Computed properties of Pb4ZnS4Te (Imm2)

This crystal was derived from Cd4ZnS4Te (Imm2; itself made from Cd5S4Te by substitution) by replacing Cd by Pb.

The geometry is from r2SCAN (500 eV cutoff) under symmetry constraints. Values from the hybrid HSE06 and PBEsol follow a separate relaxation.

Computing times, on virtual CPUs of a shared AMD EPYC server
Method | k-points | One run
r2SCAN | 6×6×6 | 2.6 min on 1 CPU
PBEsol | 6×6×6 | 94 s on 1 CPU
r2SCAN+SOC | 6×6×6 | 4.5 min on 4 CPUs
r2SCANh | 4×4×4 | 3.3 min on 4 CPUs
HSE06 | 4×4×4 | 2.2 min on 4 CPUs
One run is the wall time to compute the 10-atom cell from scratch, at fixed geometry with those k-points, plus any analysis of its bands, orbitals and charges, which differs between methods. Semilocal runs correct the energies, forces and stresses of r2SCANh and HSE06 for a coarse k-mesh, and a single run's time leaves them out.

A machine-learned potential finds that this structure, once disturbed, distorts and gains at least 107 meV per atom. Spin-orbit coupling is left out of the properties listed below, though the crystal holds Pb and Te. The formation energy's elemental references include the S8 molecule. The HSE06 k-mesh is coarse, which can put its gap about 0.1 eV off.

Band gap (eV): r2SCAN gives 0.34, HSE06 gives 0.68, PBEsol gives 0.03
Formation energy (eV/atom): r2SCAN gives −0.447, HSE06 gives −0.385, PBEsol gives −0.301
Volume per atom (Å³): r2SCAN gives 33.42, HSE06 gives 33.76, PBEsol gives 32.44
Harmonic-mean electron mass (m_e): r2SCAN gives 0.824, HSE06 gives 0.823

In r2SCAN the gap is indirect; the valence edge is mainly S p and Te p; the conduction edge is mainly Pb p.

At 0 K, r2SCAN finds it unstable, with imaginary vibration at the zone centre (down to 55i cm⁻¹).

data_Pb4ZnS4Te
_symmetry_space_group_name_H-M 'Imm2'
_symmetry_Int_Tables_number 44
_cell_length_a 4.384
_cell_length_b 4.392
_cell_length_c 34.714
_cell_angle_alpha 90
_cell_angle_beta 90
_cell_angle_gamma 90
loop_
_atom_site_label
_atom_site_fract_x
_atom_site_fract_y
_atom_site_fract_z
S1 0 0.5 0.1434
S2 0.5 0 0.0391
S3 0.5 0 0.4347
S4 0 0.5 0.3741
Zn1 0 0 0.4044
Pb1 0 0 0.8224
Pb2 0 0 0.1951
Pb3 0 0 0.5912
Pb4 0 0 0.9869
Te1 0.5 0 0.2587